Relaxed structures: Cr5Mn

Films of Cr5Mn were cut with (100) or (110) faces. Each has the bulk's composition, and bare surfaces. Indices refer to the conventional cell of the ordered crystal (C2/m). On the cubic axes of the simpler crystal in which Cr and Mn aren't told apart, (100) is of the type {100} and (110) is of the type {310}. The in-plane lattice was held at the bulk's, and all atoms relaxed.

The (100) surface of Cr5Mn (C2/m), 12.6 Å film, spin-polarized, relaxed in PBEsol (doubtful):
18
Lattice="2.8044 0 0 0 5.6085 0 0 0 24.2413" pbc="T T F"
Cr 0 2.814 6.539
Cr 0 5.602 6.553
Mn 1.402 1.403 7.865
Cr 1.402 4.209 7.864
Cr 0 2.807 9.313
Cr 0 5.607 9.331
Cr 1.402 1.408 10.697
Cr 1.402 4.201 10.709
Cr 0 2.803 12.121
Mn 0 5.607 12.121
Cr 1.402 1.405 13.532
Cr 1.402 4.198 13.544
Cr 0 2.799 14.929
Cr 0 5.608 14.911
Cr 1.402 1.397 16.377
Mn 1.402 4.204 16.376
Cr 0 0.004 17.689
Cr 0 2.793 17.702

The (110) surface of Cr5Mn (C2/m), 10.6 Å film, relaxed in PBEsol:
24
Lattice="5.6085 0.0007 0 -1.4022 4.4293 0 0 0 22.7539" pbc="T T F"
Cr 4.146 0.76 6.658
Cr 1.368 1.178 6.664
Mn 1.421 3.6 7.441
Cr 4.208 3.578 7.393
Cr -0.015 1.785 8.235
Cr 2.812 1.755 8.238
Cr -0.014 4.429 9.143
Cr 2.819 4.387 9.175
Mn 1.392 2.644 10.054
Cr 4.202 2.653 10.058
Cr -0.003 0.884 10.933
Cr 2.811 0.864 10.933
Cr 2.807 3.54 11.821
Cr -0.008 3.56 11.821
Mn 1.411 1.781 12.7
Cr 4.21 1.772 12.696
Cr 5.593 0.039 13.579
Cr 1.415 4.425 13.611
Cr 2.819 2.639 14.519
Cr -0.008 2.67 14.516
Mn 1.382 0.824 15.313
Cr 4.204 0.847 15.361
Cr 1.436 3.246 16.09
Cr 4.266 3.666 16.096
